Computed properties of Hf6S6Te5Se (P31m)

Hf6S6Te5Se was built from HfSSe (P-3m1; itself made from HfS2 by substitution) by replacing 83.3% of the Se by Te in an ordered pattern.

How was it computed?
We optimised the atoms and lattice with plane-wave PBE+D3(BJ) in VASP, keeping the symmetry.

Computing times, on virtual CPUs of a shared server
Method | k-points | One run
PBE+D3(BJ) (VASP) | 6×6×3 | 3.4 min on 4 CPUs
One run is the wall time to compute the 18-atom cell from scratch, at fixed geometry with those k-points, plus any analysis of its bands, orbitals and charges, which differs between methods.

The density of states is a broadened average over interpolated bands, and can be 20% or more from the value at the Fermi level itself. The formation energy's elemental references include the S8 molecule.

Where are the atoms?
The crystal is trigonal (P31m). Its primitive cell in POSCAR format:
Hf6S6Te5Se
1.0
5.5463 3.2022 0
5.5463 -3.2022 0
0 0 -12.4453
S Te Se Hf
6 5 1 6
Direct
0.3333 0.6667 0.8871
0.6667 0 0.8873
0 0.3333 0.8873
0.3333 0.9995 0.1147
0.6662 0.3338 0.1147
0.0005 0.6667 0.1147
0.3333 0.0023 0.648
0.6689 0.3311 0.648
0.9977 0.6667 0.648
0.6667 0 0.3464
0 0.3333 0.3464
0.3333 0.6667 0.3678
0 0 0.001
0.3333 0.3333 0.001
0.6667 0.6667 0.001
0.0047 0.9953 0.4954
0.3333 0.338 0.4954
0.662 0.6667 0.4954

What does the calculation predict?
Formation energy (eV/atom): PBE+D3(BJ) gives −1.270
Volume per atom (Å³): PBE+D3(BJ) gives 24.56
Density of states within 0.4 eV of E_F (states/eV per atom): PBE+D3(BJ) gives 0.26

It has no band gap in PBE+D3(BJ), and the states at the Fermi level are mainly Hf d and Te p.